Relaxed structures: Y6TaNbO14

One point defect at a time was put into Y6TaNbO14: O vacancy (site 2 of 5); Nb interstitial. The perfect cell has 44 atoms. Its lattice was held, and the atoms relaxed.

A neutral O vacancy (site 2 of 5) in Y6TaNbO14 (C2/m), 44-atom cell, relaxed in HSE06 (doubtful: the result may have an error that comes from the set-up or the analysis):
43
Lattice="0 7.4 0 5.2302 -3.7 -7.4489 -5.2423 -3.7 -7.4574" pbc="T T T"
O 0.799 0.029 -13.082
O -1.359 -1.364 -11.498
O -1.289 1.561 -11.469
Ta -0.029 -0.003 -11.281
Y 0.005 -3.832 -11.186
O 1.241 1.559 -11.025
O 1.323 -1.343 -10.918
Y -2.475 -1.769 -9.36
O -3.759 -0.011 -9.36
O -0.636 0.055 -9.351
Y -2.463 1.721 -9.353
Y 2.608 1.85 -9.418
O -1.379 -3.718 -9.338
O 1.359 -3.693 -9.326
Y 2.768 -2.008 -9.306
O 3.89 0.014 -9.272
Nb -5.002 -3.577 -7.702
O 1.411 -1.242 -7.722
O -3.797 -2.055 -7.553
O 1.326 1.578 -7.577
O -4.258 2.061 -7.611
Y -5.135 -0.167 -7.475
Nb -0.018 -0.021 -7.388
Y -0.038 3.527 -7.449
O 4.035 -2.265 -7.296
O -1.346 1.495 -7.266
O -1.222 -1.469 -7.222
O 3.765 0.153 -5.791
Y 2.47 -1.671 -5.666
O 1.388 3.77 -5.655
O -1.41 3.641 -5.552
Y -2.712 -1.973 -5.528
O -3.853 -0.015 -5.525
O 0.601 0.003 -5.529
Y 2.26 1.719 -5.488
Y -2.801 1.952 -5.513
O -1.247 -1.57 -3.883
O -1.351 1.299 -3.834
Y 0.023 3.874 -3.712
O 1.328 -1.515 -3.558
O 1.286 1.524 -3.56
Ta 0.026 -0.033 -3.434
O -1.001 -0.303 -1.701

A neutral O vacancy (site 2 of 5) in Y6TaNbO14 (C2/m), 44-atom cell, relaxed in PBEsol (doubtful: the result may have an error that comes from the set-up or the analysis):
43
Lattice="0 7.3508 0 5.2105 -3.6754 -7.433 -5.2137 -3.6754 -7.4353" pbc="T T T"
O 0.807 0.028 -13.055
O -1.342 -1.392 -11.464
O -1.284 1.562 -11.44
Ta -0.03 -0.002 -11.251
Y 0.007 -3.784 -11.16
O 1.24 1.557 -10.997
O 1.327 -1.343 -10.884
Y 2.607 1.835 -9.394
O -1.361 -3.689 -9.318
O 1.354 -3.668 -9.304
Y 2.777 -2.006 -9.284
Y -2.45 -1.752 -9.339
O -3.746 -0.009 -9.326
O -0.656 0.046 -9.328
Y -2.445 1.715 -9.327
O 3.88 0.005 -9.247
Nb -4.969 -3.554 -7.668
O 1.412 -1.252 -7.712
O 1.321 1.57 -7.564
O -4.22 2.032 -7.586
O -3.769 -2.033 -7.531
Y -5.108 -0.165 -7.449
Nb -0.018 -0.015 -7.371
Y -0.038 3.535 -7.432
O 4.021 -2.244 -7.262
O -1.212 -1.498 -7.204
O -1.346 1.499 -7.246
O 3.76 0.157 -5.786
Y 2.451 -1.651 -5.654
O 1.383 3.75 -5.646
Y -2.696 -1.963 -5.504
O -3.832 -0.017 -5.511
O 0.619 -0.001 -5.507
Y 2.253 1.715 -5.486
Y -2.791 1.943 -5.499
O -1.39 3.614 -5.531
O -1.244 -1.568 -3.866
O -1.349 1.293 -3.839
Y 0.03 3.829 -3.701
O 1.328 -1.523 -3.558
O 1.271 1.551 -3.558
Ta 0.037 -0.032 -3.432
O -0.997 -0.293 -1.691

A neutral O vacancy (site 2 of 5) in Y6TaNbO14 (C2/m), 44-atom cell, relaxed in r2SCAN (doubtful: the result may have an error that comes from the set-up or the analysis):
43
Lattice="0 7.396 0 5.2465 -3.698 -7.4725 -5.2497 -3.698 -7.4747" pbc="T T T"
O 0.805 0.025 -13.118
O -1.348 -1.385 -11.525
O -1.287 1.559 -11.502
Ta -0.024 -0.002 -11.313
Y 0.009 -3.802 -11.219
O 1.249 1.555 -11.054
O 1.327 -1.355 -10.947
O -1.374 -3.711 -9.366
O 1.365 -3.691 -9.355
Y -2.464 -1.759 -9.386
O -3.767 -0.01 -9.381
O -0.644 0.049 -9.38
Y -2.461 1.723 -9.378
Y 2.62 1.847 -9.444
Y 2.785 -2.012 -9.332
O 3.904 0.009 -9.296
Nb -5.008 -3.58 -7.718
O 1.41 -1.269 -7.744
O -3.8 -2.055 -7.574
O 1.334 1.574 -7.603
O -4.25 2.05 -7.629
Y -5.144 -0.165 -7.49
Y -0.032 3.56 -7.473
Nb -0.017 -0.016 -7.408
O 4.048 -2.259 -7.308
O -1.35 1.498 -7.285
O -1.223 -1.489 -7.244
O 3.784 0.158 -5.814
Y 2.476 -1.667 -5.68
O 1.393 3.771 -5.669
O -1.405 3.64 -5.567
Y -2.715 -1.973 -5.537
O -3.857 -0.016 -5.538
O 0.613 0.002 -5.542
Y 2.27 1.723 -5.508
Y -2.803 1.952 -5.528
O -1.249 -1.568 -3.892
O -1.346 1.312 -3.847
Y 0.024 3.851 -3.721
O 1.335 -1.516 -3.57
O 1.286 1.539 -3.571
Ta 0.032 -0.032 -3.447
O -1.006 -0.297 -1.706

A neutral Nb interstitial in Y6TaNbO14 (C2/m), 44-atom cell, spin-polarized, relaxed in HSE06:
45
Lattice="0 7.4 0 5.2302 -3.7 -7.4489 -5.2423 -3.7 -7.4574" pbc="T T T"
Nb 0.018 -7.363 -14.861
Nb -0.046 -1.848 -13.092
O 0.886 0.081 -12.958
O -1.318 -1.206 -11.611
O -1.14 1.567 -11.308
O 1.158 -1.677 -11.171
Y 0.127 -3.978 -11.034
O 1.437 1.578 -10.961
Ta 0.195 0.085 -10.916
Y 2.612 -1.819 -9.379
Y -2.402 -1.75 -9.379
O -3.786 -0.023 -9.388
O -0.987 0.005 -9.354
O -1.314 -3.693 -9.322
O 1.511 -3.686 -9.267
Y -2.465 1.745 -9.251
Y 2.854 1.98 -9.22
O -3.822 -2.23 -7.709
Y -5.097 -0.337 -7.653
Nb 0.166 -0.033 -7.732
O 1.326 1.527 -7.633
O 1.411 -1.562 -7.538
O -4.009 2.059 -7.482
Y 0.062 -3.554 -7.437
O -1.187 -1.514 -7.318
O -1.206 1.48 -7.344
O 4.03 -2.172 -7.219
O 3.792 2.363 -7.106
Y -2.671 -1.966 -5.656
Y -2.43 1.89 -5.657
O -3.92 0.049 -5.646
O 0.678 -0.006 -5.614
Y 2.215 1.74 -5.569
O -1.34 3.72 -5.584
Y 2.565 -1.698 -5.522
O 3.866 0.146 -5.541
O 1.39 3.776 -5.537
O -1.237 -1.504 -3.97
O -1.296 1.388 -3.861
Ta 0.052 -0.022 -3.747
Y 0.051 3.94 -3.721
O 1.372 -1.502 -3.517
O 1.379 1.375 -3.487
O -1.305 3.71 -1.875
O -0.496 -0.18 -1.84

A neutral Nb interstitial in Y6TaNbO14 (C2/m), 44-atom cell, spin-polarized, relaxed in PBEsol:
45
Lattice="0 7.3508 0 5.2105 -3.6754 -7.433 -5.2137 -3.6754 -7.4353" pbc="T T T"
Nb 0.024 -7.301 -14.824
Nb -0.048 -1.855 -13.041
O 0.958 0.043 -12.938
O -1.316 -1.214 -11.573
O -1.137 1.545 -11.289
O 1.155 -1.702 -11.139
Y 0.13 -3.953 -11.003
O 1.45 1.582 -10.953
Ta 0.222 0.079 -10.902
Y 2.614 -1.815 -9.364
Y -2.364 -1.736 -9.364
O -3.757 -0.029 -9.378
O -1.3 -3.676 -9.293
O -0.966 0.012 -9.335
O 1.505 -3.668 -9.24
Y -2.443 1.73 -9.221
Y 2.847 1.961 -9.199
O -3.789 -2.214 -7.704
Nb 0.177 -0.034 -7.706
Y -5.055 -0.32 -7.644
O 1.308 1.555 -7.61
O 1.419 -1.564 -7.519
O -4.025 1.999 -7.47
Y 0.074 -3.546 -7.42
O -1.183 -1.498 -7.302
O -1.208 1.48 -7.316
O 4.012 -2.152 -7.172
O 3.779 2.312 -7.085
Y -2.656 -1.937 -5.647
O 0.679 -0.016 -5.607
O -3.908 0.053 -5.628
Y 2.198 1.726 -5.553
Y -2.435 1.915 -5.638
O -1.305 3.718 -5.582
Y 2.543 -1.678 -5.492
O 3.85 0.142 -5.518
O 1.394 3.755 -5.518
O -1.243 -1.5 -3.95
O -1.276 1.434 -3.858
Ta 0.042 -0.015 -3.737
Y 0.047 3.896 -3.716
O 1.36 -1.49 -3.49
O 1.379 1.377 -3.476
O -1.29 3.681 -1.869
O -0.542 -0.141 -1.834

A neutral Nb interstitial in Y6TaNbO14 (C2/m), 44-atom cell, spin-polarized, relaxed in r2SCAN:
45
Lattice="0 7.396 0 5.2465 -3.698 -7.4725 -5.2497 -3.698 -7.4747" pbc="T T T"
Nb -0.043 -1.854 -13.124
O 0.921 0.071 -12.997
O -1.314 -1.216 -11.638
O -1.138 1.557 -11.345
O 1.171 -1.687 -11.195
Y 0.131 -3.975 -11.065
O 1.452 1.58 -10.997
Ta 0.217 0.082 -10.945
Y 2.647 -1.837 -9.401
Y -2.392 -1.749 -9.409
O -3.785 -0.026 -9.42
O -0.973 0.006 -9.383
O -1.308 -3.695 -9.349
O 1.516 -3.689 -9.293
Y -2.462 1.743 -9.277
Y 2.866 1.975 -9.248
O -3.82 -2.232 -7.738
Y -5.096 -0.324 -7.677
Nb 0.176 -0.036 -7.749
O 1.424 -1.568 -7.559
O 1.324 1.549 -7.649
Y 0.068 -3.575 -7.458
O -4.028 2.043 -7.519
Nb -5.221 -3.654 -7.433
O -1.209 1.494 -7.361
O -1.19 -1.509 -7.337
O 4.04 -2.167 -7.226
O 3.802 2.339 -7.132
Y -2.674 -1.955 -5.673
O -3.925 0.047 -5.659
Y -2.442 1.905 -5.67
O 0.68 -0.011 -5.627
Y 2.219 1.735 -5.582
O -1.33 3.727 -5.604
Y 2.567 -1.698 -5.528
O 3.875 0.142 -5.55
O 1.399 3.772 -5.547
O -1.244 -1.5 -3.976
O -1.281 1.424 -3.881
Ta 0.047 -0.019 -3.756
Y 0.048 3.916 -3.733
O 1.368 -1.493 -3.511
O 1.381 1.38 -3.493
O -1.302 3.705 -1.878
O -0.543 -0.142 -1.849
